Computed properties of Ba3ScCa2O9 (P-3m1)

This crystal was modelled from Ba3ScFe2O9 (P-3m1) by replacing Fe by Ca.

Method
The geometry is from r2SCAN (VASP, 520 eV cutoff) under symmetry constraints. Values from PBEsol (Quantum ESPRESSO) and the machine-learned potential CHGNet 0.3.0 follow a separate relaxation.

Computing times, on virtual CPUs of a shared Intel Xeon server
Method | k-points | One run
r2SCAN (VASP) | 6×6×4 | not given
r2SCAN (GPAW) | 6×6×4 | 8.3 min on 8 CPUs
PBEsol (Quantum ESPRESSO) | 6×6×4 | not given
CHGNet 0.3.0 | n/a | under 1 s on 1 CPU
One run is the wall time to compute the 15-atom cell from scratch, at fixed geometry with those k-points, plus any analysis of its bands, orbitals and charges, which differs between methods.

A machine-learned potential finds that this structure, once disturbed, distorts and gains at least 42 meV per atom. The density of states is a broadened average over interpolated bands, and can be 20% or more from the value at the Fermi level itself.

Structure
{"space_group": "P-3m1 (No. 164)", "abc_angstrom": [6.107, 6.107, 7.579], "angles": [90, 90, 120], "sites": [["O", "3e", 0, 0.5, 0], ["O", "6i", 0.3176, 0.1588, 0.3439], ["Sc", "1b", 0, 0, 0.5], ["Ca", "2d", 0.6667, 0.3333, 0.1789], ["Ba", "1a", 0, 0, 0], ["Ba", "2d", 0.3333, 0.6667, 0.3268]]}

Properties
Property | r2SCAN | PBEsol | CHGNet 0.3.0
Formation energy (eV/atom) | −2.350 | −2.212 | n/a
Volume per atom (Å³) | 16.32 | 15.85 | 16.81
Density of states within 0.4 eV of E_F (states/eV per atom) | 1.29 | 1.26 | n/a

It has no band gap in r2SCAN, and the states at the Fermi level are mainly O p.

Stability
At 0 K, CHGNet 0.3.0 finds it unstable, with imaginary vibration at the zone centre (down to 106i cm⁻¹).